Crystal record: Y6As4PBi (C2/m)

Y6As4PBi was built from Y6As5Bi (C2/m) by replacing 20% of the As by P in an ordered pattern.

Method
The geometry is from r2SCAN (VASP, 450 eV cutoff) under symmetry constraints. Values from PBEsol (VASP) and the machine-learned potential PET-OMAD-S follow a separate relaxation.

Computing times, on virtual CPUs of a shared Intel Xeon server
Method | k-points | One run
r2SCAN (VASP) | 5×5×5 | not given
r2SCAN (GPAW) | 5×5×5 | 7.2 min on 8 CPUs
PBEsol (VASP) | 5×5×5 | not given
HSE06 (VASP) | 6×6×6 | not given
PET-OMAD-S | n/a | under 1 s on 1 CPU
One run is the wall time to compute the 12-atom cell from scratch, at fixed geometry with those k-points, plus any analysis of its bands, orbitals and charges, which differs between methods. HSE06 (VASP) takes its exact exchange from every second k-point along each axis.

The formation energy's elemental references include orthorhombic P. The density of states is a broadened average over interpolated bands, and can be 20% or more from the value at the Fermi level itself. The k-mesh alone can make changes of about 3% in the density of states, so its trend here is hardly resolved.

Structure
data_Y6As4PBi
_symmetry_space_group_name_H-M 'C2/m'
_symmetry_Int_Tables_number 12
_cell_length_a 7.214
_cell_length_b 12.473
_cell_length_c 7.199
_cell_angle_alpha 90
_cell_angle_beta 109.34
_cell_angle_gamma 90
loop_
_atom_site_label
_atom_site_fract_x
_atom_site_fract_y
_atom_site_fract_z
P1 0 0.5 0.5
As1 0 0.3324 0
As2 0 0.1637 0.5
Y1 0.7356 0 0.2581
Y2 0.2616 0.1715 0.2586
Bi1 0 0 0

Properties
Property | Method and value
Formation energy (eV/atom) | r2SCAN gives −1.702, PBEsol gives −1.468, PET-OMAD-S gives −1.477
Volume per atom (Å³) | r2SCAN gives 25.47, PBEsol gives 24.48, PET-OMAD-S gives 24.47
Bulk modulus (GPa) | PET-OMAD-S gives 75
Density of states within 0.4 eV of E_F (states/eV per atom) | r2SCAN gives 0.10, PBEsol gives 0.16

It has no band gap in r2SCAN, and the states at the Fermi level are mainly Y d and As p. It has none in HSE06 either.

Stability
At 0 K, PET-OMAD-S finds no imaginary vibration at the zone centre.